Li3Ag3NAs (P3m1)

This crystal was derived from Li3Cu3PAs (P3m1; itself made from Li3P by substitution) by replacing Cu by Ag, then replacing P by N.

How was it computed?
The geometry is from PBEsol (our DFT code, 420 eV cutoff) under symmetry constraints. Values from the machine-learned potential MACE-MPA-0 and PBE (VASP) follow a separate relaxation.

Computing times, on virtual CPUs of a shared Intel Xeon (Granite Rapids) server
Method | k-points | One run
PBEsol (our DFT code) | 11×11×5 | 2.1 min on 1 CPU
PBE (VASP) | 11×11×5 | not given
r2SCAN (VASP) | 11×11×5 | not given
MACE-MPA-0 | n/a | under 1 s on 1 CPU
One run is the wall time to compute the 8-atom cell from scratch, at fixed geometry with those k-points, plus any analysis of its bands, orbitals and charges, which differs between methods.

A machine-learned potential finds that this structure, once disturbed, distorts and gains at least 174 meV per atom. The density of states is a broadened average over interpolated bands, and can be 20% or more from the value at the Fermi level itself.

Where are the atoms?
Trigonal, P3m1 (No. 156), with a = 4.251 Å, c = 7.470 Å
Li 1a (0, 0, 0.277), 1c (2/3, 1/3, 0.054), 1b (1/3, 2/3, 0.900)
N 1c (2/3, 1/3, 0.782)
Ag 1a (0, 0, 0.753), 1b (1/3, 2/3, 0.573), 1c (2/3, 1/3, 0.432)
As 1b (1/3, 2/3, 0.229)

What does the calculation predict?
Method | Formation energy (eV/atom) | Volume per atom (Å³) | Density of states at E_F (states/eV per atom)
PBEsol | 0.060 | 14.61 | 0.14
MACE-MPA-0 | 0.031 | 15.50 | n/a
PBE | 0.052 | 15.35 | 0.13

It has no band gap in PBEsol, and the states at the Fermi level are mainly N p and As p.

What is known of its stability?
At 0 K, MACE-MPA-0 finds it unstable, with imaginary vibration at the zone centre (down to 121i cm⁻¹). In PBEsol it is unstable against its elements.